Relaxed structures: Ga2SeS

In a sheet of Ga2SeS, a fraction x of the Se atoms was replaced by Te. Every composition used one cell of 16 atoms with 4 of these sites, and the atoms and the in-plane lattice relaxed.

A sheet of Ga2SeS, relaxed in LDA (GPAW):
16
Lattice="7.2636 0 0 -3.6318 6.2905 0 0 0 17.6943" pbc="T T F"
Se 0 0 6.508
Se 3.632 0 6.508
Se -1.816 3.145 6.508
Se 1.816 3.145 6.508
Ga 0 2.097 7.721
Ga 3.632 2.097 7.721
Ga -1.816 5.242 7.721
Ga 1.816 5.242 7.721
Ga 0 2.097 10.135
Ga 3.632 2.097 10.135
Ga -1.816 5.242 10.135
Ga 1.816 5.242 10.135
S 0 0 11.189
S 3.632 0 11.189
S -1.816 3.145 11.189
S 1.816 3.145 11.189

A sheet of Ga8TeSe3S4, relaxed in LDA (GPAW):
16
Lattice="7.3352 0 0 -3.6676 6.3524 0 0 0 17.6795" pbc="T T F"
Te 0 0 6.268
Se -1.83 3.178 6.545
Se 1.83 3.178 6.545
Se 0 6.349 6.545
Ga 0 2.128 7.729
Ga 3.668 2.117 7.731
Ga -1.825 5.289 7.729
Ga 1.825 5.289 7.729
Ga 0 2.112 10.142
Ga 3.668 2.117 10.142
Ga -1.838 5.296 10.142
Ga 1.838 5.296 10.142
S 0 0 11.186
S -1.833 3.177 11.175
S 1.833 3.177 11.175
S 0 6.351 11.175

A sheet of Ga4TeSeS2, relaxed in LDA (GPAW):
16
Lattice="7.4068 0.0112 0 -3.6937 6.4201 0 0 0 17.7153" pbc="T T F"
Te 3.696 0.01 6.343
Te 5.552 3.226 6.343
Se 1.859 3.214 6.598
Se -3.691 6.418 6.598
Ga 0.02 2.132 7.759
Ga 3.69 2.157 7.767
Ga 1.877 5.348 7.759
Ga -1.86 5.362 7.767
Ga 0.004 2.142 10.171
Ga 3.71 2.146 10.178
Ga -1.84 5.35 10.178
Ga 1.86 5.357 10.171
S -0.001 0 11.187
S 3.704 0.005 11.193
S -1.846 3.21 11.193
S 1.856 3.216 11.187

A sheet of Ga8Te3SeS4, relaxed in LDA (GPAW):
16
Lattice="7.495 0 0 -3.7475 6.4909 0 0 0 17.7511" pbc="T T F"
Te -1.874 3.254 6.408
Te -3.74 6.487 6.408
Te -0.007 6.487 6.408
Se 1.874 3.245 6.643
Ga 0.025 2.178 7.792
Ga 3.723 2.178 7.792
Ga -1.874 5.409 7.81
Ga 1.874 5.38 7.792
Ga 0.001 2.164 10.204
Ga 3.746 2.164 10.204
Ga -1.874 5.409 10.216
Ga 1.874 5.407 10.204
S 3.75 0.001 11.201
S 7.493 0.001 11.201
S 1.874 3.245 11.202
S 5.621 3.243 11.201

A sheet of Ga2TeS, relaxed in LDA (GPAW):
16
Lattice="7.5781 0 0 -3.789 6.5628 0 0 0 17.7869" pbc="T T F"
Te 0 0 6.464
Te 3.789 0 6.464
Te -1.895 3.281 6.464
Te 1.895 3.281 6.464
Ga 0 2.188 7.83
Ga 3.789 2.188 7.83
Ga -1.895 5.469 7.83
Ga 1.895 5.469 7.83
Ga 0 2.188 10.239
Ga 3.789 2.188 10.239
Ga -1.895 5.469 10.239
Ga 1.895 5.469 10.239
S 0 0 11.212
S 3.789 0 11.212
S -1.895 3.281 11.212
S 1.895 3.281 11.212
